Crystal record: Sc3Rh4CoC2 (P4/mbm)

The starting structure is that of Sc3Rh5B2 (P4/mbm), with the Rh on one of its sites replaced by Co, and B replaced by C.

VASP relaxed the atoms and the lattice in PBE, with PBE PAW potentials (C, Sc_sv, Co, Rh_pv), a 520 eV cutoff, Gaussian smearing of 0.1 eV and 3×3×9 k-points along the computed cell's own vectors. The spins are collinear and spin–orbit coupling is left out, so no moment has an orbital part. An atom's moment is the part within a sphere round it, so the atoms' moments needn't add up to the cell's.

Computing times, on virtual CPUs of a shared Intel Xeon server
Method | k-points | Work | Runs | Total CPU time
PBE (VASP) | 3×3×9 | 1 cell of 20 atoms, relaxed | 4 | 91 min
A total includes any relaxation, mostly from another method's geometry, and further runs for band edges, spin states, other properties or references, whose cells and meshes can differ.

The PBE formation energy is against the pure elements, each relaxed by the same method, and has no fitted corrections. In a test on known compounds, such values lay typically 0.05 eV per atom from measured enthalpies, and over 0.18 in one case of ten. It doesn't show whether the crystal is stable against other compounds.

Property | Method and value
Net spin moment of the 20-atom cell | PBE gives 0.00 μB
Formation energy | PBE gives −0.442 eV/atom
Volume | PBE gives 13.35 Å³ per atom

In PBE the state given has no atom with a moment of 0.1 μB or more, and no gap or one of under 0.1 eV. Its spins started with sizes of 2.5 μB on Co. The crystal was first relaxed from a start with parallel spins, and one other pattern of signs was then tried at that geometry. That ended with much the same moments as the first. An order that wasn't tried may lie lower. The relaxation kept the symmetry of the atoms and their starting spins. Any distortions of under 0.02 Å were then averaged out.

The crystal is tetragonal (P4/mbm). Its 20-atom cell in fractional coordinates:
a, b, c = 9.312, 9.312, 3.079 Å; α, β, γ = 90°, 90°, 90°
C 0.1047 0.6047 0
C 0.3953 0.1047 0
C 0.6047 0.8953 0
C 0.8953 0.3953 0
Sc 0.324 0.824 0
Sc 0.176 0.324 0
Sc 0.824 0.676 0
Sc 0.676 0.176 0
Sc 0 0 0
Sc 0.5 0.5 0
Co 0 0.5 0.5
Co 0.5 0 0.5
Rh 0.2329 0.0657 0.5
Rh 0.9343 0.2329 0.5
Rh 0.0657 0.7671 0.5
Rh 0.7671 0.9343 0.5
Rh 0.7329 0.4343 0.5
Rh 0.2671 0.5657 0.5
Rh 0.5657 0.7329 0.5
Rh 0.4343 0.2671 0.5

Spin moments in μB, in the same order of atoms:
PBE: 0.00 0.00 0.00 0.00 0.00 0.00 0.00 0.00 0.00 0.00 0.00 0.00 0.00 0.00 0.00 0.00 0.00 0.00 0.00 0.00